Relaxed structures: Ti6GaBSb

A uniaxial stress strained Ti6GaBSb along [0001]. Positive strain is tensile. Indices refer to the conventional cell of the ordered crystal (P-6). The atoms and the rest of the lattice relaxed, so that the only stress is the imposed one.

Ti6GaBSb (P-6), -1% uniaxial strain along [0001], relaxed in PBE (GPAW):
{"group": "P-6", "cell": {"a": 7.021, "c": 3.372}, "sites": [["B", "1a", 0, 0, 0], ["Ga", "1d", "1/3", "2/3", 0.5], ["Sb", "1f", "2/3", "1/3", 0.5], ["Ti", "3j", 0.0079, 0.6216, 0], ["Ti", "3k", 0.0054, 0.2319, 0.5]]}

Ti6GaBSb (P-6), -0.5% uniaxial strain along [0001], relaxed in PBE (GPAW):
{"group": "P-6", "cell": {"a": 7.011, "c": 3.389}, "sites": [["B", "1a", 0, 0, 0], ["Ga", "1d", "1/3", "2/3", 0.5], ["Sb", "1f", "2/3", "1/3", 0.5], ["Ti", "3j", 0.0079, 0.6216, 0], ["Ti", "3k", 0.0054, 0.2317, 0.5]]}

Ti6GaBSb (P-6), +0.5% uniaxial strain along [0001], relaxed in PBE (GPAW):
{"group": "P-6", "cell": {"a": 6.993, "c": 3.423}, "sites": [["B", "1a", 0, 0, 0], ["Ga", "1d", "1/3", "2/3", 0.5], ["Sb", "1f", "2/3", "1/3", 0.5], ["Ti", "3j", 0.008, 0.6217, 0], ["Ti", "3k", 0.0055, 0.2312, 0.5]]}

Ti6GaBSb (P-6), +1% uniaxial strain along [0001], relaxed in PBE (GPAW):
{"group": "P-6", "cell": {"a": 6.984, "c": 3.44}, "sites": [["B", "1a", 0, 0, 0], ["Ga", "1d", "1/3", "2/3", 0.5], ["Sb", "1f", "2/3", "1/3", 0.5], ["Ti", "3j", 0.008, 0.6218, 0], ["Ti", "3k", 0.0055, 0.2309, 0.5]]}

Ti6GaBSb (P-6), +1% uniaxial strain along [0001], other dimensions held, relaxed in PBE (GPAW):
{"group": "P-6", "cell": {"a": 7.002, "c": 3.44}, "sites": [["B", "1a", 0, 0, 0], ["Ga", "1d", "1/3", "2/3", 0.5], ["Sb", "1f", "2/3", "1/3", 0.5], ["Ti", "3j", 0.0079, 0.622, 0], ["Ti", "3k", 0.0054, 0.2307, 0.5]]}
